Crystal record: MgGa2GeN4 (Pm)

This crystal was modelled from MgAl2GeN4 (Pm; itself made from GaAlN2 by substitution) by replacing Al by Ga.

VASP relaxed the cell in r2SCAN, with PBE PAW potentials (N, Mg, Ga_d, Ge_d), a 520 eV cutoff, Gaussian smearing of 0.02 eV. That geometry also served for the hybrid HSE06 (VASP).

Computing times, on virtual CPUs of a shared Intel Xeon server
Method | k-points | One run
r2SCAN (VASP) | 5×9×5 | 2.8 min on 1 CPU
rSCAN (VASP) | 5×9×5 | 3.4 min on 1 CPU
mBEEF (VASP) | 5×9×5 | 3.5 min on 1 CPU
r2SCAN0 (VASP) | 3×5×3 | 11 min on 2 CPUs
HSE06 (VASP) | 3×5×3 | 11 min on 2 CPUs
One run is the wall time to compute the 8-atom cell from scratch, at fixed geometry with those k-points, plus any analysis of its bands, orbitals and charges, which differs between methods.

A mobility here is the drift mobility that phonons alone allow, with no impurities, defects or alloy disorder; a Hall mobility can be 0.6 to 2 times that. It is from the Boltzmann equation at the r2SCAN geometry, with bands fitted to a separate HSE06 run and spin–orbit coupling added. The phonons and couplings are PBEsol's, as the program for them takes no meta-GGA. The phonons are adjusted to match the speeds of sound and zone-centre vibrations of r2SCAN (VASP), and PBEsol's permittivity is lowered by a rule tuned to measured ones. In tests with r2SCAN the mobility was 0.7 to 1.2 times the highest measured one for the purest crystals (Si, Ge, GaAs and InP). Across 33 crystals this ratio was typically 1.3, as it was with PBEsol, and between 0.8 and 5 in four cases out of five. A change of under about 10% can be numerical.

data_MgGa2GeN4
_symmetry_space_group_name_H-M 'Pm'
_symmetry_Int_Tables_number 6
_cell_length_a 5.169
_cell_length_b 3.176
_cell_length_c 5.652
_cell_angle_alpha 90
_cell_angle_beta 90.07
_cell_angle_gamma 90
loop_
_atom_site_label
_atom_site_fract_x
_atom_site_fract_y
_atom_site_fract_z
N1 0.135 0 0.6675
N2 0.6213 0 0.9754
N3 0.1005 0.5 0.17
N4 0.619 0.5 0.5165
Mg1 0.4981 0.5 0.162
Ga1 0.992 0 0.0022
Ga2 0.0041 0.5 0.4958
Ge1 0.5027 0 0.6771

Property | Method and value
Band gap (eV) | r2SCAN gives 1.99, HSE06 gives 2.91
Formation energy (eV/atom) | r2SCAN gives −0.674
Volume per atom (Å³) | r2SCAN gives 11.60
Electron mobility at 300 K (mean over directions), in cm²/(V s) | r2SCAN gives 1060

In r2SCAN the gap is nearly direct; the valence edge is mainly N p. Local-orbital LDA in the program SIESTA disagrees on the formation energy, giving −0.951 eV/atom. r2SCAN0 typically makes a semiconductor's gap 0.7 eV too wide. The hybrid r2SCAN0 in the program VASP disagrees on the band gap, giving 3.89 eV.

At 0 K, r2SCAN finds no imaginary vibration at the zone centre.